Relaxed structures: CaSiO3

Biaxial strain was applied to CaSiO3 in the (110) plane. Positive strain is tensile. The atoms and the rest of the lattice relaxed, so that the only stress is the imposed one.

CaSiO3 (Pm-3m), relaxed in LDA (VASP):
{"group": "Pm-3m", "cell": {"a": 3.545}, "sites": [["Ca", "1a", 0, 0, 0], ["O", "3c", 0, 0.5, 0.5], ["Si", "1b", 0.5, 0.5, 0.5]]}

CaSiO3 (Pm-3m), relaxed in B1WC (VASP):
{"group": "Pm-3m", "cell": {"a": 3.556}, "sites": [["Ca", "1a", 0, 0, 0], ["O", "3c", 0, 0.5, 0.5], ["Si", "1b", 0.5, 0.5, 0.5]]}

CaSiO3 (Pm-3m), +1.5% biaxial strain in the (110) plane, relaxed in r2SCAN (our DFT code):
{"group": "Cmmm", "cell": {"a": 5.019, "b": 5.126, "c": 3.625}, "sites": [["Ca", "2a", 0, 0, 0], ["O", "2b", 0, 0.5, 0], ["O", "4f", 0.25, 0.25, 0.5], ["Si", "2c", 0, 0.5, 0.5]]}

CaSiO3 (Pm-3m), +1.5% biaxial strain in the (110) plane, relaxed in PBEsol (our DFT code):
{"group": "Cmmm", "cell": {"a": 5.017, "b": 5.125, "c": 3.624}, "sites": [["Ca", "2a", 0, 0, 0], ["O", "2b", 0, 0.5, 0], ["O", "4f", 0.25, 0.25, 0.5], ["Si", "2c", 0, 0.5, 0.5]]}

CaSiO3 (Pm-3m), +1.5% biaxial strain in the (110) plane, relaxed in optPBE-vdW (VASP):
{"group": "Cmmm", "cell": {"a": 5.076, "b": 5.184, "c": 3.666}, "sites": [["Ca", "2a", 0, 0, 0], ["O", "2b", 0, 0.5, 0], ["O", "4f", 0.25, 0.25, 0.5], ["Si", "2c", 0, 0.5, 0.5]]}

CaSiO3 (Pm-3m), +1.5% biaxial strain in the (110) plane, relaxed in LDA (VASP):
{"group": "Cmmm", "cell": {"a": 4.98, "b": 5.089, "c": 3.599}, "sites": [["Ca", "2a", 0, 0, 0], ["O", "2b", 0, 0.5, 0], ["O", "4f", 0.25, 0.25, 0.5], ["Si", "2c", 0, 0.5, 0.5]]}

CaSiO3 (Pm-3m), +1.5% biaxial strain in the (110) plane, relaxed in HSE06 (our DFT code):
{"group": "Cmmm", "cell": {"a": 5.013, "b": 5.121, "c": 3.621}, "sites": [["Ca", "2a", 0, 0, 0], ["O", "2b", 0, 0.5, 0], ["O", "4f", 0.25, 0.25, 0.5], ["Si", "2c", 0, 0.5, 0.5]]}

CaSiO3 (Pm-3m), +1.5% biaxial strain in the (110) plane, relaxed in B1WC (VASP):
{"group": "Cmmm", "cell": {"a": 4.996, "b": 5.105, "c": 3.61}, "sites": [["Ca", "2a", 0, 0, 0], ["O", "2b", 0, 0.5, 0], ["O", "4f", 0.25, 0.25, 0.5], ["Si", "2c", 0, 0.5, 0.5]]}

CaSiO3 (Pm-3m), +3% biaxial strain in the (110) plane, relaxed in r2SCAN (our DFT code):
{"group": "Cmmm", "cell": {"a": 4.99, "b": 5.202, "c": 3.678}, "sites": [["Ca", "2a", 0, 0, 0], ["O", "2b", 0, 0.5, 0], ["O", "4f", 0.25, 0.25, 0.5], ["Si", "2c", 0, 0.5, 0.5]]}

CaSiO3 (Pm-3m), +3% biaxial strain in the (110) plane, relaxed in PBEsol (our DFT code):
{"group": "Cmmm", "cell": {"a": 4.988, "b": 5.201, "c": 3.678}, "sites": [["Ca", "2a", 0, 0, 0], ["O", "2b", 0, 0.5, 0], ["O", "4f", 0.25, 0.25, 0.5], ["Si", "2c", 0, 0.5, 0.5]]}

CaSiO3 (Pm-3m), +3% biaxial strain in the (110) plane, relaxed in optPBE-vdW (VASP):
{"group": "Cmmm", "cell": {"a": 5.047, "b": 5.26, "c": 3.72}, "sites": [["Ca", "2a", 0, 0, 0], ["O", "2b", 0, 0.5, 0], ["O", "4f", 0.25, 0.25, 0.5], ["Si", "2c", 0, 0.5, 0.5]]}

CaSiO3 (Pm-3m), +3% biaxial strain in the (110) plane, relaxed in LDA (VASP):
{"group": "Cmmm", "cell": {"a": 4.95, "b": 5.165, "c": 3.652}, "sites": [["Ca", "2a", 0, 0, 0], ["O", "2b", 0, 0.5, 0], ["O", "4f", 0.25, 0.25, 0.5], ["Si", "2c", 0, 0.5, 0.5]]}

CaSiO3 (Pm-3m), +3% biaxial strain in the (110) plane, relaxed in HSE06 (our DFT code):
{"group": "Cmmm", "cell": {"a": 4.983, "b": 5.196, "c": 3.674}, "sites": [["Ca", "2a", 0, 0, 0], ["O", "2b", 0, 0.5, 0], ["O", "4f", 0.25, 0.25, 0.5], ["Si", "2c", 0, 0.5, 0.5]]}

CaSiO3 (Pm-3m), +3% biaxial strain in the (110) plane, relaxed in B1WC (VASP):
{"group": "Cmmm", "cell": {"a": 4.967, "b": 5.18, "c": 3.663}, "sites": [["Ca", "2a", 0, 0, 0], ["O", "2b", 0, 0.5, 0], ["O", "4f", 0.25, 0.25, 0.5], ["Si", "2c", 0, 0.5, 0.5]]}

CaSiO3 (Pm-3m), +4.5% biaxial strain in the (110) plane, relaxed in r2SCAN (our DFT code):
{"group": "Cmmm", "cell": {"a": 4.963, "b": 5.277, "c": 3.732}, "sites": [["Ca", "2a", 0, 0, 0], ["O", "2b", 0, 0.5, 0], ["O", "4f", 0.25, 0.25, 0.5], ["Si", "2c", 0, 0.5, 0.5]]}

CaSiO3 (Pm-3m), +4.5% biaxial strain in the (110) plane, relaxed in PBEsol (our DFT code):
{"group": "Cmmm", "cell": {"a": 4.961, "b": 5.277, "c": 3.731}, "sites": [["Ca", "2a", 0, 0, 0], ["O", "2b", 0, 0.5, 0], ["O", "4f", 0.25, 0.25, 0.5], ["Si", "2c", 0, 0.5, 0.5]]}

CaSiO3 (Pm-3m), +4.5% biaxial strain in the (110) plane, relaxed in optPBE-vdW (VASP):
{"group": "Cmmm", "cell": {"a": 5.022, "b": 5.337, "c": 3.774}, "sites": [["Ca", "2a", 0, 0, 0], ["O", "2b", 0, 0.5, 0], ["O", "4f", 0.25, 0.25, 0.5], ["Si", "2c", 0, 0.5, 0.5]]}

CaSiO3 (Pm-3m), +4.5% biaxial strain in the (110) plane, relaxed in LDA (VASP):
{"group": "Cmmm", "cell": {"a": 4.922, "b": 5.24, "c": 3.705}, "sites": [["Ca", "2a", 0, 0, 0], ["O", "2b", 0, 0.5, 0], ["O", "4f", 0.25, 0.25, 0.5], ["Si", "2c", 0, 0.5, 0.5]]}

CaSiO3 (Pm-3m), +4.5% biaxial strain in the (110) plane, relaxed in r2SCAN+D3(BJ) (our DFT code):
{"group": "Cmmm", "cell": {"a": 4.947, "b": 5.26, "c": 3.719}, "sites": [["Ca", "2a", 0, 0, 0], ["O", "2b", 0, 0.5, 0], ["O", "4f", 0.25, 0.25, 0.5], ["Si", "2c", 0, 0.5, 0.5]]}

CaSiO3 (Pm-3m), +4.5% biaxial strain in the (110) plane, relaxed in HSE06 (our DFT code):
{"group": "Cmmm", "cell": {"a": 4.957, "b": 5.272, "c": 3.728}, "sites": [["Ca", "2a", 0, 0, 0], ["O", "2b", 0, 0.5, 0], ["O", "4f", 0.25, 0.25, 0.5], ["Si", "2c", 0, 0.5, 0.5]]}

CaSiO3 (Pm-3m), +4.5% biaxial strain in the (110) plane, relaxed in B1WC (VASP):
{"group": "Cmmm", "cell": {"a": 4.939, "b": 5.256, "c": 3.716}, "sites": [["Ca", "2a", 0, 0, 0], ["O", "2b", 0, 0.5, 0], ["O", "4f", 0.25, 0.25, 0.5], ["Si", "2c", 0, 0.5, 0.5]]}

CaSiO3 (Pm-3m), +4.5% biaxial strain in the (110) plane, other dimensions held, relaxed in r2SCAN (our DFT code):
{"group": "Cmmm", "cell": {"a": 5.05, "b": 5.277, "c": 3.732}, "sites": [["Ca", "2a", 0, 0, 0], ["O", "2b", 0, 0.5, 0], ["O", "4f", 0.25, 0.25, 0.5], ["Si", "2c", 0, 0.5, 0.5]]}

CaSiO3 (Pm-3m), +4.5% biaxial strain in the (110) plane, other dimensions held, relaxed in PBEsol (our DFT code):
{"group": "Cmmm", "cell": {"a": 5.05, "b": 5.277, "c": 3.731}, "sites": [["Ca", "2a", 0, 0, 0], ["O", "2b", 0, 0.5, 0], ["O", "4f", 0.25, 0.25, 0.5], ["Si", "2c", 0, 0.5, 0.5]]}

CaSiO3 (Pm-3m), +4.5% biaxial strain in the (110) plane, other dimensions held, relaxed in optPBE-vdW (VASP):
{"group": "Cmmm", "cell": {"a": 5.107, "b": 5.337, "c": 3.774}, "sites": [["Ca", "2a", 0, 0, 0], ["O", "2b", 0, 0.5, 0], ["O", "4f", 0.25, 0.25, 0.5], ["Si", "2c", 0, 0.5, 0.5]]}

CaSiO3 (Pm-3m), +4.5% biaxial strain in the (110) plane, other dimensions held, relaxed in LDA (VASP):
{"group": "Cmmm", "cell": {"a": 5.014, "b": 5.24, "c": 3.705}, "sites": [["Ca", "2a", 0, 0, 0], ["O", "2b", 0, 0.5, 0], ["O", "4f", 0.25, 0.25, 0.5], ["Si", "2c", 0, 0.5, 0.5]]}

CaSiO3 (Pm-3m), +4.5% biaxial strain in the (110) plane, other dimensions held, relaxed in HSE06 (our DFT code):
{"group": "Cmmm", "cell": {"a": 5.045, "b": 5.272, "c": 3.728}, "sites": [["Ca", "2a", 0, 0, 0], ["O", "2b", 0, 0.5, 0], ["O", "4f", 0.25, 0.25, 0.5], ["Si", "2c", 0, 0.5, 0.5]]}

CaSiO3 (Pm-3m), +4.5% biaxial strain in the (110) plane, other dimensions held, relaxed in B1WC (VASP):
{"group": "Cmmm", "cell": {"a": 5.029, "b": 5.256, "c": 3.716}, "sites": [["Ca", "2a", 0, 0, 0], ["O", "2b", 0, 0.5, 0], ["O", "4f", 0.25, 0.25, 0.5], ["Si", "2c", 0, 0.5, 0.5]]}
